Relaxed structures: LaYSc2O6

In LaYSc2O6, every Y atom was replaced by In, Gd or Lu. Each began in the structure of LaYSc2O6, and the atoms and the lattice relaxed within its symmetry.

LaLuSc2O6 (R3), relaxed in PBEsol (VASP):
{"group": "R3", "cell": {"a": 5.737, "c": 14.854}, "sites": [["La", "3a", 0, 0, 0.9944], ["Lu", "3a", 0, 0, 0.7018], ["O", "9b", 0.0027, 0.7194, 0.4077], ["O", "9b", 0.0613, 0.3686, 0.2594], ["Sc", "3a", 0, 0, 0.303], ["Sc", "3a", 0, 0, 0.4994]]}

LaInSc2O6 (R3), held on the lattice of LaYSc2O6, relaxed in PBEsol (VASP):
{"group": "R3", "cell": {"a": 5.779, "c": 14.815}, "sites": [["In", "3a", 0, 0, 0.2976], ["La", "3a", 0, 0, 0.0008], ["O", "9b", 0.023, 0.3036, 0.4094], ["O", "9b", 0.0599, 0.6779, 0.2589], ["Sc", "3a", 0, 0, 0.4976], ["Sc", "3a", 0, 0, 0.6989]]}
